Relaxed structures: WMo3S2Se6

One point defect at a time was put into WMo3S2Se6: Se vacancy (site 4 of 6); Se interstitial. The perfect cell has 36 atoms. Its lattice was held, and the atoms relaxed.

WMo3S2Se6 (P3m1), relaxed in PBE+D3(BJ):
{"group": "P3m1", "cell": {"a": 3.244, "c": 25.186}, "sites": [["Mo", "1b", "1/3", "2/3", 0.3718], ["Mo", "1b", "1/3", "2/3", 0.8733], ["Mo", "1c", "2/3", "1/3", 0.1272], ["S", "1b", "1/3", "2/3", 0.6885], ["S", "1c", "2/3", "1/3", 0.3114], ["Se", "1b", "1/3", "2/3", 0.0602], ["Se", "1b", "1/3", "2/3", 0.1941], ["Se", "1b", "1/3", "2/3", 0.5599], ["Se", "1c", "2/3", "1/3", 0.4392], ["Se", "1c", "2/3", "1/3", 0.8064], ["Se", "1c", "2/3", "1/3", 0.9403], ["W", "1c", "2/3", "1/3", 0.6277]]}

A neutral Se vacancy (site 4 of 6) in WMo3S2Se6 (P3m1), 36-atom cell, relaxed in PBE+D3(BJ):
{"group": "P31m", "cell": {"a": 5.619, "c": 25.186}, "sites": [["Mo", "1a", 0, 0, 0.8731], ["Mo", "2b", "1/3", "2/3", 0.8733], ["Mo", "3c", 0, 0.6667, 0.6285], ["Mo", "3c", 0, 0.6706, 0.126], ["S", "1a", 0, 0, 0.6889], ["S", "2b", "1/3", "2/3", 0.6889], ["S", "3c", 0, 0.6668, 0.3116], ["Se", "1a", 0, 0, 0.1921], ["Se", "1a", 0, 0, 0.5611], ["Se", "2b", "1/3", "2/3", 0.0589], ["Se", "2b", "1/3", "2/3", 0.1924], ["Se", "2b", "1/3", "2/3", 0.5611], ["Se", "3c", 0, 0.6665, 0.8063], ["Se", "3c", 0, 0.6666, 0.4403], ["Se", "3c", 0, 0.6673, 0.9402], ["W", "1a", 0, 0, 0.3725], ["W", "2b", "1/3", "2/3", 0.3725]]}

A neutral Se interstitial in WMo3S2Se6 (P3m1), 36-atom cell, relaxed in PBE+D3(BJ):
37
Lattice="4.8662 2.8095 0 4.8662 -2.8095 0 0 0 -25.1864" pbc="T T T"
Se 3.235 -0.461 -23.504
Se 6.481 -0.455 -23.506
Se 4.863 2.347 -23.506
Mo 1.618 0.48 -21.84
Mo 4.862 0.478 -21.839
Mo 8.107 0.478 -21.84
Se 3.243 -0.457 -20.177
Se 6.487 -0.456 -20.177
Se 4.866 2.353 -20.177
S 4.92 -1.362 -17.645
S 3.297 1.449 -17.645
S 6.543 1.449 -17.645
Mo 1.679 0.513 -16.143
Mo 4.923 0.514 -16.145
Mo 8.167 0.514 -16.143
Se 4.926 -1.355 -14.462
Se 3.306 1.451 -14.462
Se 6.545 1.45 -14.46
Se 1.749 0.559 -11.758
Se 8.242 0.552 -11.758
Se 4.986 0.55 -11.704
W 6.662 1.518 -10.058
W 4.997 -1.377 -10.041
W 3.323 1.523 -10.041
S 4.992 0.554 -8.625
S 1.752 0.546 -8.483
S 8.232 0.561 -8.483
Se 5.687 0.955 -6.452
Se 4.771 -1.44 -4.404
Se 3.155 1.359 -4.404
Se 6.407 1.37 -4.196
Mo 4.704 0.387 -2.664
Mo 8.091 0.38 -2.669
Mo 1.525 0.515 -2.669
Se 6.402 1.367 -1.062
Se 4.774 -1.446 -0.973
Se 3.151 1.365 -0.973
